Relaxed structures: TaMo3Se8

Sheets with different numbers of layers were taken from layered TaMo3Se8, stacked as in the bulk. Each sheet stands free in vacuum, and its atoms and in-plane lattice relaxed.

A sheet of TaMo3Se8 (Pm), 1 layer, relaxed in r2SCAN+rVV10:
12
Lattice="11.6039 0 0 0 3.3534 0 0 0 16.402" pbc="T T F"
Se 1.981 0 6.534
Se 7.705 0 6.559
Se 4.852 1.677 6.553
Se 10.596 1.677 6.566
Mo 3.914 0 8.203
Mo 9.616 0 8.203
Ta 1.001 1.677 8.203
Mo 6.759 1.677 8.203
Se 7.705 0 9.848
Se 10.596 1.677 9.841
Se 1.981 0 9.873
Se 4.852 1.677 9.854

A sheet of TaMo3Se8 (Pm), 1 layer, relaxed in rVV10:
12
Lattice="11.7575 0 0 0 3.3965 0 0 0 16.402" pbc="T T F"
Se 2.005 0 6.499
Se 7.809 0 6.525
Se 4.916 1.698 6.52
Se 10.738 1.698 6.531
Mo 3.966 0 8.203
Mo 9.745 0 8.203
Ta 1.01 1.698 8.203
Mo 6.849 1.698 8.203
Se 2.005 0 9.908
Se 7.809 0 9.882
Se 4.916 1.698 9.887
Se 10.738 1.698 9.876

A sheet of TaMo3Se8 (Pm), 2 layers, relaxed in r2SCAN+rVV10:
24
Lattice="11.6092 0 0 0 3.3512 0 0 0 22.8396" pbc="T T F"
Se 1.987 0 6.53
Se 7.717 0 6.568
Se 4.86 1.676 6.563
Se 10.605 1.676 6.573
Mo 3.917 0 8.213
Mo 9.626 0 8.22
Ta 1.005 1.676 8.211
Mo 6.768 1.676 8.216
Se 10.613 1.676 9.848
Se 1.982 0 9.877
Se 7.716 0 9.858
Se 4.856 1.676 9.857
Se 0.026 0 12.965
Se 5.759 0 12.988
Se 2.897 1.676 12.988
Se 8.662 1.676 12.996
Mo 1.96 0 14.633
Mo 7.671 0 14.624
Mo 4.81 1.676 14.629
Ta 10.658 1.676 14.636
Se 0.03 0 16.314
Se 5.76 0 16.274
Se 2.902 1.676 16.283
Se 8.648 1.676 16.27

A sheet of TaMo3Se8 (Pm), 2 layers, relaxed in rVV10:
24
Lattice="11.7708 0 0 0 3.3971 0 0 0 22.8396" pbc="T T F"
Se 2.01 0 6.48
Se 7.823 0 6.522
Se 4.924 1.699 6.516
Se 10.751 1.699 6.524
Mo 3.968 0 8.199
Mo 9.759 0 8.205
Ta 1.012 1.699 8.194
Mo 6.86 1.699 8.203
Se 2.003 0 9.892
Se 7.823 0 9.875
Se 4.92 1.699 9.873
Se 10.761 1.699 9.865
Se 0.027 0 12.949
Se 5.845 0 12.971
Se 2.94 1.699 12.972
Se 8.788 1.699 12.978
Mo 1.991 0 14.648
Mo 7.783 0 14.638
Mo 4.881 1.699 14.643
Ta 10.805 1.699 14.653
Se 5.846 0 16.321
Se 2.946 1.699 16.33
Se 8.772 1.699 16.319
Se 0.032 0 16.364
